Crystal record: AgNiAl (R3m)

AgNiAl was derived from AgCuIn (R3m; itself made from Ag by substitution) by replacing In by Al, then replacing Cu by Ni.

How was it computed?
The geometry is from PBE (GPAW, 650 eV cutoff) under symmetry constraints. Values from the machine-learned potential SevenNet-l3i5 and PBEsol (VASP) follow a separate relaxation.

Computing times, on virtual CPUs of a shared server
Method | k-points | One run
PBE (GPAW) | 16×16×16 | 3.7 min on 8 CPUs
PBEsol (VASP) | 16×16×16 | not given
r2SCAN (VASP) | 16×16×16 | not given
SevenNet-l3i5 | n/a | under 1 s on 1 CPU
One run is the wall time to compute the 3-atom cell from scratch, at fixed geometry with those k-points, plus any analysis of its bands, orbitals and charges, which differs between methods.

The density of states is a broadened average over interpolated bands, and can be 20% or more from the value at the Fermi level itself. The properties listed below are for a state with no moment on Ni. The Fermi velocity is from interpolated bands, which at times puts it 10 to 20% too low.

Where are the atoms?
The crystal is trigonal, R3m (No. 160, hexagonal axes), with a = 2.851 Å, c = 18.677 Å. Its sites are Ni 3a (0, 0, 0.7854); Ag 3a (0, 0, 0.0012); Al 3a (0, 0, 0.2134).

What is known of its stability?
At 0 K, SevenNet-l3i5 finds a vibration that is very soft or unstable.

What does the calculation predict?
Property | PBE | SevenNet-l3i5 | PBEsol
Formation energy (eV/atom) | −0.102 | −0.078 | −0.115
Volume per atom (Å³) | 14.61 | 15.31 | 13.95
Bulk modulus (GPa) | n/a | 121 | n/a
Density of states at E_F (states/eV per atom) | 0.50 | n/a | 0.48
Mean Fermi velocity (10⁵ m/s) | 5.1 | n/a | 5.2

It has no band gap in PBE, and the states at the Fermi level are mainly Ni d.